Relaxed structures: AlB7P6As2

One point defect at a time was put into AlB7P6As2: B-on-P antisite (site 1 of 6); P vacancy (site 3 of 6); B interstitial. The perfect cell has 48 atoms. Its lattice was held, and the atoms relaxed.

A neutral B-on-P antisite (site 1 of 6) in AlB7P6As2 (P3m1), 48-atom cell, relaxed in r2SCAN (VASP):
{"group": "P31m", "cell": {"a": 5.65, "c": 22.472}, "sites": [["Al", "3c", 0, 0.6656, 0.0082], ["As", "1a", 0, 0, 0.9467], ["As", "2b", "1/3", "2/3", 0.9463], ["As", "3c", 0, 0.6718, 0.1181], ["B", "1a", 0, 0, 0.1555], ["B", "1a", 0, 0, 0.2346], ["B", "1a", 0, 0, 0.3821], ["B", "1a", 0, 0, 0.6176], ["B", "1a", 0, 0, 0.8534], ["B", "2b", "1/3", "2/3", 0.149], ["B", "2b", "1/3", "2/3", 0.3807], ["B", "2b", "1/3", "2/3", 0.6177], ["B", "2b", "1/3", "2/3", 0.8532], ["B", "3c", 0, 0.6664, 0.4994], ["B", "3c", 0, 0.6668, 0.736], ["B", "3c", 0, 0.6888, 0.2628], ["P", "1a", 0, 0, 0.4701], ["P", "1a", 0, 0, 0.7064], ["P", "2b", "1/3", "2/3", 0.2362], ["P", "2b", "1/3", "2/3", 0.4695], ["P", "2b", "1/3", "2/3", 0.7065], ["P", "3c", 0, 0.6664, 0.5881], ["P", "3c", 0, 0.6668, 0.825], ["P", "3c", 0, 0.67, 0.3509]]}

A neutral B-on-P antisite (site 1 of 6) in AlB7P6As2 (P3m1), 48-atom cell, relaxed in PBEsol (VASP):
{"group": "P31m", "cell": {"a": 5.607, "c": 22.553}, "sites": [["Al", "3c", 0, 0.6645, 0.0096], ["As", "1a", 0, 0, 0.9452], ["As", "2b", "1/3", "2/3", 0.9442], ["As", "3c", 0, 0.6724, 0.1201], ["B", "1a", 0, 0, 0.1575], ["B", "1a", 0, 0, 0.2364], ["B", "1a", 0, 0, 0.3827], ["B", "1a", 0, 0, 0.617], ["B", "1a", 0, 0, 0.8519], ["B", "2b", "1/3", "2/3", 0.1509], ["B", "2b", "1/3", "2/3", 0.3811], ["B", "2b", "1/3", "2/3", 0.6171], ["B", "2b", "1/3", "2/3", 0.8513], ["B", "3c", 0, 0.6663, 0.4993], ["B", "3c", 0, 0.6669, 0.7348], ["B", "3c", 0, 0.6896, 0.2636], ["P", "1a", 0, 0, 0.4702], ["P", "1a", 0, 0, 0.7053], ["P", "2b", "1/3", "2/3", 0.2378], ["P", "2b", "1/3", "2/3", 0.4695], ["P", "2b", "1/3", "2/3", 0.7054], ["P", "3c", 0, 0.6664, 0.5876], ["P", "3c", 0, 0.6669, 0.8234], ["P", "3c", 0, 0.6701, 0.3514]]}

A neutral P vacancy (site 3 of 6) in AlB7P6As2 (P3m1), 48-atom cell, relaxed in r2SCAN (VASP):
{"group": "P31m", "cell": {"a": 5.65, "c": 22.472}, "sites": [["Al", "1a", 0, 0, 0.0061], ["Al", "2b", "1/3", "2/3", 0.0059], ["As", "1a", 0, 0, 0.1159], ["As", "2b", "1/3", "2/3", 0.1155], ["As", "3c", 0, 0.3334, 0.9457], ["B", "1a", 0, 0, 0.2604], ["B", "1a", 0, 0, 0.498], ["B", "1a", 0, 0, 0.7358], ["B", "2b", "1/3", "2/3", 0.2648], ["B", "2b", "1/3", "2/3", 0.5006], ["B", "2b", "1/3", "2/3", 0.7357], ["B", "3c", 0, 0.3332, 0.6177], ["B", "3c", 0, 0.3333, 0.8525], ["B", "3c", 0, 0.3345, 0.1488], ["B", "3c", 0, 0.3845, 0.3856], ["P", "1a", 0, 0, 0.5875], ["P", "1a", 0, 0, 0.8247], ["P", "2b", "1/3", "2/3", 0.3521], ["P", "2b", "1/3", "2/3", 0.5886], ["P", "2b", "1/3", "2/3", 0.8246], ["P", "3c", 0, 0.3299, 0.2374], ["P", "3c", 0, 0.3329, 0.7063], ["P", "3c", 0, 0.3371, 0.4699]]}

A neutral P vacancy (site 3 of 6) in AlB7P6As2 (P3m1), 48-atom cell, relaxed in PBEsol (VASP):
{"group": "P31m", "cell": {"a": 5.607, "c": 22.553}, "sites": [["Al", "1a", 0, 0, 0.0087], ["Al", "2b", "1/3", "2/3", 0.0089], ["As", "1a", 0, 0, 0.1183], ["As", "2b", "1/3", "2/3", 0.1185], ["As", "3c", 0, 0.334, 0.9428], ["B", "1a", 0, 0, 0.263], ["B", "1a", 0, 0, 0.4986], ["B", "1a", 0, 0, 0.7339], ["B", "2b", "1/3", "2/3", 0.2665], ["B", "2b", "1/3", "2/3", 0.5003], ["B", "2b", "1/3", "2/3", 0.7337], ["B", "3c", 0, 0.3332, 0.6168], ["B", "3c", 0, 0.3333, 0.8496], ["B", "3c", 0, 0.3339, 0.1516], ["B", "3c", 0, 0.3754, 0.3858], ["P", "1a", 0, 0, 0.587], ["P", "1a", 0, 0, 0.8222], ["P", "2b", "1/3", "2/3", 0.3529], ["P", "2b", "1/3", "2/3", 0.5878], ["P", "2b", "1/3", "2/3", 0.822], ["P", "3c", 0, 0.3309, 0.2394], ["P", "3c", 0, 0.333, 0.7047], ["P", "3c", 0, 0.3355, 0.4701]]}

A neutral B interstitial in AlB7P6As2 (P3m1), 48-atom cell, relaxed in r2SCAN (VASP):
{"group": "P31m", "cell": {"a": 5.65, "c": 22.472}, "sites": [["Al", "3c", 0, 0.3503, 0.0142], ["As", "3c", 0, 0.334, 0.122], ["As", "3c", 0, 0.6594, 0.9417], ["B", "1a", 0, 0, 0.972], ["B", "3c", 0, 0.3331, 0.7341], ["B", "3c", 0, 0.3332, 0.2698], ["B", "3c", 0, 0.3333, 0.502], ["B", "3c", 0, 0.6646, 0.8489], ["B", "3c", 0, 0.666, 0.1544], ["B", "3c", 0, 0.6666, 0.6181], ["B", "3c", 0, 0.6666, 0.3859], ["P", "3c", 0, 0.3333, 0.8221], ["P", "3c", 0, 0.3333, 0.3573], ["P", "3c", 0, 0.3333, 0.5895], ["P", "3c", 0, 0.6664, 0.2412], ["P", "3c", 0, 0.6666, 0.7056], ["P", "3c", 0, 0.6667, 0.4734]]}

A neutral B interstitial in AlB7P6As2 (P3m1), 48-atom cell, relaxed in PBEsol (VASP):
{"group": "P31m", "cell": {"a": 5.607, "c": 22.553}, "sites": [["Al", "3c", 0, 0.3557, 0.0176], ["As", "3c", 0, 0.3324, 0.1254], ["As", "3c", 0, 0.6519, 0.9377], ["B", "1a", 0, 0, 0.9706], ["B", "3c", 0, 0.3331, 0.7318], ["B", "3c", 0, 0.3332, 0.2719], ["B", "3c", 0, 0.3333, 0.5019], ["B", "3c", 0, 0.6652, 0.8455], ["B", "3c", 0, 0.6653, 0.1576], ["B", "3c", 0, 0.6666, 0.617], ["B", "3c", 0, 0.6667, 0.3869], ["P", "3c", 0, 0.3333, 0.3586], ["P", "3c", 0, 0.3333, 0.5887], ["P", "3c", 0, 0.3334, 0.819], ["P", "3c", 0, 0.6662, 0.2437], ["P", "3c", 0, 0.6666, 0.7037], ["P", "3c", 0, 0.6667, 0.4737]]}
